Cubic Zn2HfO4 from first principles

Zn2HfO4 was derived from Zn2SnO4 (Fd-3m) by replacing Sn by Hf.

Method
The geometry is from PBE (GPAW, 800 eV cutoff) under symmetry constraints. Single-point runs followed with the hybrid HSE06@PBE (GPAW) and LDA (VASP). Values from the machine-learned potential SevenNet-0+D3(BJ) follow a separate relaxation.

Computing times, on virtual CPUs of a shared server
Method | k-points | One run
PBE (GPAW) | 5×5×5 | 11 min on 2 CPUs
LDA (VASP) | 5×5×5 | not given
HSE06@PBE (GPAW) | 3×3×3 | 4 min on 4 CPUs
SevenNet-0+D3(BJ) | n/a | under 1 s on 1 CPU
One run is the wall time to compute the 14-atom cell from scratch, at fixed geometry with those k-points, plus any analysis of its bands, orbitals and charges, which differs between methods.

Structure
The crystal is cubic (Fd-3m). Its primitive cell in fractional coordinates:
a, b, c = 6.2, 6.2, 6.2 Å; α, β, γ = 60°, 60°, 60°
O 0.8921 0.3693 0.3693
O 0.3693 0.8921 0.3693
O 0.3693 0.3693 0.8921
O 0.3693 0.3693 0.3693
O 0.3579 0.8807 0.8807
O 0.8807 0.3579 0.8807
O 0.8807 0.8807 0.3579
O 0.8807 0.8807 0.8807
Zn 0.625 0.125 0.125
Zn 0.125 0.625 0.125
Zn 0.125 0.125 0.625
Zn 0.125 0.125 0.125
Hf 0.5 0.5 0.5
Hf 0.75 0.75 0.75

Hf has 4 O at 1.99 Å; Zn has 6 O at 2.14 Å.

Properties
Property | Method and value
Band gap (eV) | PBE gives 2.54, HSE06@PBE gives 4.29, LDA gives 2.42
Formation energy (eV/atom) | PBE gives −2.110, SevenNet-0+D3(BJ) gives −2.234
Volume per atom (Å³) | PBE gives 12.04, SevenNet-0+D3(BJ) gives 11.80
Bulk modulus (GPa) | SevenNet-0+D3(BJ) gives 165
Harmonic-mean electron mass (m_e) | LDA gives 0.328

In PBE the gap is direct; the valence edge is mainly O p and Zn d; the conduction edge is mainly Zn s and O s.

Stability
At 0 K, SevenNet-0+D3(BJ) finds no imaginary vibration at the zone centre.